Monoclinic Li2AcAlTe2SeS from first principles

This crystal was derived from Li2AcBS4 (I-42m) by replacing 75% of the S by Se in an ordered pattern, then replacing B by Al, then replacing 66.7% of the Se by Te in an ordered pattern.

How was it computed?
Our DFT code relaxed the cell in r2SCAN, with our DFT code's soft PAW datasets, plane waves to 590 eV, Gaussian smearing of 0.02 eV. That geometry also served for the hybrid HSE06 (VASP).

Computing times, on virtual CPUs of a shared AMD EPYC server
Method | k-points | One run
r2SCAN (our DFT code) | 5×5×5 | 2.4 min on 1 CPU
HSE06 (VASP) | 3×3×3 | not given
One run is the wall time to compute the 8-atom cell from scratch, at fixed geometry with those k-points, plus any analysis of its bands, orbitals and charges, which differs between methods.

Spin-orbit coupling is left out of the properties listed below, though the crystal holds Ac and Te. The formation energy's elemental references include the S8 molecule.

Where are the atoms?
The crystal is monoclinic (Cm). Its primitive cell in JSON:
{"lattice_angstrom": [[-3.3832, 3.3832, 4.0538], [3.3885, -3.3885, 4.0672], [3.7653, 3.7706, -4.0605]], "species": ["Li", "Li", "Al", "Te", "Te", "S", "Se", "Ac"], "fractional": [[0.6907, 0.1835, 0.4806], [0.2101, 0.7029, 0.5194], [0.5194, 0.5365, 0.0], [0.5559, 0.554, 0.4078], [0.1481, 0.1462, 0.5922], [0.4823, 0.8849, 0.0], [0.8871, 0.4867, 0.0], [0.0063, 0.0053, 0.0]]}

What does the calculation predict?
Method | Band gap (eV) | Formation energy (eV/atom) | Volume per atom (Å³) | Mean static permittivity
r2SCAN | 2.32 | −1.457 | 25.90 | 15.2
HSE06 | 2.66 | n/a | n/a | n/a

In r2SCAN the gap is indirect; the valence edge is mainly Te p and Se p; the conduction edge is mainly Ac d.

What is known of its stability?
At 0 K, r2SCAN finds no imaginary vibration at the zone centre. Its r2SCAN energy of mixing from Li2AcAlSe3S and Li2AcAlTe3S in the Cm structure is +7 meV/atom.